Crystal record: CdCoTe2 (R3m)

The starting structure is that of CdMnTe2 (R3m), with Mn replaced by Co.

We optimised the atoms and lattice with plane-wave PBEsol in Quantum ESPRESSO, keeping the symmetry. We then ran PBE (VASP) on the result. For comparison we relaxed it with the machine-learned potential MACE-MPA-0.

Computing times, on virtual CPUs of a shared server
Method | k-points | One run
PBEsol (Quantum ESPRESSO) | 10×10×10 | 3.1 min on 8 CPUs
PBE (VASP) | 10×10×10 | not given
MACE-MPA-0 | n/a | under 1 s on 1 CPU
One run is the wall time to compute the 4-atom cell from scratch, at fixed geometry with those k-points, plus any analysis of its bands, orbitals and charges, which differs between methods.

The density of states is a broadened average over interpolated bands, and can be 20% or more from the value at the Fermi level itself. The Fermi velocity is from interpolated bands, which at times puts it 10 to 20% too low. Bulk CdCoTe2 was computed with parallel spins. At its relaxed geometry under PBEsol, one antiparallel start ends about 55 meV per magnetic atom lower, so the moment, gap and stability given are not the ground state's.

The crystal is trigonal (R3m). Its primitive cell in extended XYZ format, in Å:
4
Lattice="-4.2567 0 0 2.1284 -3.6864 0 2.1284 1.2288 7.136" pbc="T T T"
Co 2.128 -1.229 3.649
Cd 0 -2.458 7.012
Te 0 -2.458 4.23
Te -2.128 -1.229 1.166

Property | Method and value
Formation energy (eV/atom) | PBEsol gives 0.073, MACE-MPA-0 gives −0.062
Spin moment per atom (μB) | PBEsol gives 0.48, PBE gives 0.46
Volume per atom (Å³) | PBEsol gives 27.99, MACE-MPA-0 gives 30.16
Bulk modulus (GPa) | MACE-MPA-0 gives 34
Density of states at E_F (states/eV per atom) | PBEsol gives 0.80, PBE gives 0.70
Mean Fermi velocity (10⁵ m/s) | PBEsol gives 2.8, PBE gives 3.2

It has no band gap in PBEsol, and the states at the Fermi level are mainly Co d. In GPAW, PBEsol gives a mean Fermi velocity of 3.2 × 10⁵ m/s.

At 0 K, MACE-MPA-0 finds no imaginary vibration in a supercell of 16 atoms. In PBEsol it is unstable against its elements.